Magnetic moments of Mn3Co4Ge4 (Immm)

The starting structure is that of Hf3Ni4Ge4 (Immm), with Hf replaced by Mn, and Ni replaced by Co.

Method
VASP relaxed the atoms and the lattice in PBE, with PBE PAW potentials (Mn_pv, Co, Ge_d), a 520 eV cutoff, Gaussian smearing of 0.1 eV and 8×8×8 k-points along the computed cell's own vectors. The spins are collinear and spin–orbit coupling is left out, so no moment has an orbital part. An atom's moment is the part within a sphere round it, so the atoms' moments needn't add up to the cell's. In a test, such moments on V to Ni lay typically 0.2 to 0.4 μB from measured ordered moments. In a test, a search of spin orders like the one below ended with antiparallel spins for three in four known antiferromagnets, and with parallel ones for seven in eight ferromagnets.

Computing times, on virtual CPUs of a shared Intel Xeon server
Method | k-points | Work | Runs | Total CPU time
PBE (VASP) | 8×8×8 | 1 cell of 11 atoms, relaxed | 8 | 19 h
A total includes any relaxation, mostly from another method's geometry, and further runs for band edges, spin states, other properties or references, whose cells and meshes can differ.

The PBE formation energy is against the pure elements, each relaxed by the same method, and has no fitted corrections. In a test on known compounds, such values lay typically 0.05 eV per atom from measured enthalpies, and over 0.18 in one case of ten. It doesn't show whether the crystal is stable against other compounds.

Structure
The crystal is orthorhombic, Immm (No. 71), with a = 3.643 Å, b = 6.715 Å, c = 12.140 Å. These and the sites are of the conventional cell, and the computed one has 11 atoms.

Element | Site | Position | Spin moment in PBE (μB)
Mn | 4j | 1/2, 0, 0.1214 | 3.16
Mn | 2c | 0, 0, 1/2 | 3.58
Co | 8l | 0, 0.3032, 0.1758 | 0.52
Ge | 4i | 0, 0, 0.2770 | −0.08
Ge | 4g | 0, 0.1957, 0 | −0.12

Results
Net spin moment of the 11-atom cell: PBE gives 11.62 μB
Formation energy: PBE gives −0.092 eV/atom
Volume: PBE gives 13.50 Å³ per atom

In PBE the state given has parallel spins, and no gap or one of under 0.1 eV. Its spins started with sizes of 4 μB on Mn and 2.5 μB on Co. The crystal was first relaxed from a start with parallel spins, and two other patterns of signs were then tried at that geometry. The first state is the one given. The nearest other had antiparallel spins that cancel, and lay 34 meV per atom of Co or Mn above it. An order that wasn't tried may lie lower. The relaxation kept the symmetry of the atoms and their starting spins. Any distortions of under 0.02 Å were then averaged out.